Relaxed structures: PbZrO3

A uniaxial stress strained PbZrO3 along [100]. Positive strain is tensile. The atoms and the rest of the lattice relaxed, so that the only stress is the imposed one.

PbZrO3 (Cmcm), relaxed in r2SCAN (VASP):
{"group": "Cmcm", "cell": {"a": 8.209, "b": 8.314, "c": 8.307}, "sites": [["O", "8e", 0.2104, 0.5, 0], ["O", "8f", 0, 0.211, 0.0402], ["O", "8g", 0.2038, 0.2523, 0.75], ["Pb", "4c", 0, 0.0028, 0.75], ["Pb", "4c", 0, 0.4891, 0.75], ["Zr", "8d", 0.25, 0.25, 0]]}

PbZrO3 (Cmcm), relaxed in PBEsol (GPAW):
{"group": "Cmcm", "cell": {"a": 8.149, "b": 8.255, "c": 8.251}, "sites": [["O", "8e", 0.209, 0.5, 0], ["O", "8f", 0, 0.2098, 0.0405], ["O", "8g", 0.2032, 0.2519, 0.75], ["Pb", "4c", 0, 0.0047, 0.75], ["Pb", "4c", 0, 0.4901, 0.75], ["Zr", "8d", 0.25, 0.25, 0]]}

PbZrO3 (Cmcm), +0.8% uniaxial strain along [100], relaxed in r2SCAN (VASP):
{"group": "Cmcm", "cell": {"a": 8.275, "b": 8.299, "c": 8.292}, "sites": [["O", "8e", 0.2108, 0.5, 0], ["O", "8f", 0, 0.212, 0.0396], ["O", "8g", 0.2042, 0.252, 0.75], ["Pb", "4c", 0, 0.0026, 0.75], ["Pb", "4c", 0, 0.4889, 0.75], ["Zr", "8d", 0.25, 0.25, 0]]}

PbZrO3 (Cmcm), +0.8% uniaxial strain along [100], relaxed in PBEsol (GPAW):
{"group": "Cmcm", "cell": {"a": 8.214, "b": 8.241, "c": 8.235}, "sites": [["O", "8e", 0.2094, 0.5, 0], ["O", "8f", 0, 0.2109, 0.04], ["O", "8g", 0.2035, 0.2515, 0.75], ["Pb", "4c", 0, 0.0045, 0.75], ["Pb", "4c", 0, 0.49, 0.75], ["Zr", "8d", 0.25, 0.25, 0]]}

PbZrO3 (Cmcm), +1.6% uniaxial strain along [100], relaxed in r2SCAN (VASP):
{"group": "Cmcm", "cell": {"a": 8.34, "b": 8.285, "c": 8.276}, "sites": [["O", "8e", 0.2112, 0.5, 0], ["O", "8f", 0, 0.213, 0.0392], ["O", "8g", 0.2045, 0.2518, 0.75], ["Pb", "4c", 0, 0.0021, 0.75], ["Pb", "4c", 0, 0.4887, 0.75], ["Zr", "8d", 0.25, 0.25, 0]]}

PbZrO3 (Cmcm), +1.6% uniaxial strain along [100], relaxed in PBEsol (GPAW):
{"group": "Cmcm", "cell": {"a": 8.279, "b": 8.227, "c": 8.22}, "sites": [["O", "8e", 0.2097, 0.5, 0], ["O", "8f", 0, 0.2118, 0.0395], ["O", "8g", 0.2038, 0.2512, 0.75], ["Pb", "4c", 0, 0.0042, 0.75], ["Pb", "4c", 0, 0.4899, 0.75], ["Zr", "8d", 0.25, 0.25, 0]]}

PbZrO3 (Cmcm), +2.4% uniaxial strain along [100], relaxed in r2SCAN (VASP):
{"group": "Cmcm", "cell": {"a": 8.406, "b": 8.272, "c": 8.26}, "sites": [["O", "8e", 0.2116, 0.5, 0], ["O", "8f", 0, 0.2139, 0.039], ["O", "8g", 0.2049, 0.2516, 0.75], ["Pb", "4c", 0, 0.0014, 0.75], ["Pb", "4c", 0, 0.4886, 0.75], ["Zr", "8d", 0.25, 0.25, 0]]}

PbZrO3 (Cmcm), +2.4% uniaxial strain along [100], relaxed in PBEsol (GPAW):
{"group": "Cmcm", "cell": {"a": 8.344, "b": 8.213, "c": 8.204}, "sites": [["O", "8e", 0.2099, 0.5, 0], ["O", "8f", 0, 0.2127, 0.0391], ["O", "8g", 0.2041, 0.2509, 0.75], ["Pb", "4c", 0, 0.0038, 0.75], ["Pb", "4c", 0, 0.4899, 0.75], ["Zr", "8d", 0.25, 0.25, 0]]}

PbZrO3 (Cmcm), +2.4% uniaxial strain along [100], other dimensions held, relaxed in r2SCAN (VASP):
{"group": "Cmcm", "cell": {"a": 8.406, "b": 8.313, "c": 8.308}, "sites": [["O", "8e", 0.214, 0.5, 0], ["O", "8f", 0, 0.2157, 0.0398], ["O", "8g", 0.206, 0.2542, 0.75], ["Pb", "4c", 0, 0.0059, 0.25], ["Pb", "4c", 0, 0.4849, 0.75], ["Zr", "8d", 0.25, 0.25, 0]]}

PbZrO3 (Cmcm), +2.4% uniaxial strain along [100], other dimensions held, relaxed in PBEsol (GPAW):
{"group": "Cmcm", "cell": {"a": 8.344, "b": 8.255, "c": 8.251}, "sites": [["O", "8e", 0.211, 0.5, 0], ["O", "8f", 0, 0.213, 0.0388], ["O", "8g", 0.2048, 0.252, 0.75], ["Pb", "4c", 0, 0.0011, 0.75], ["Pb", "4c", 0, 0.4869, 0.75], ["Zr", "8d", 0.25, 0.25, 0]]}
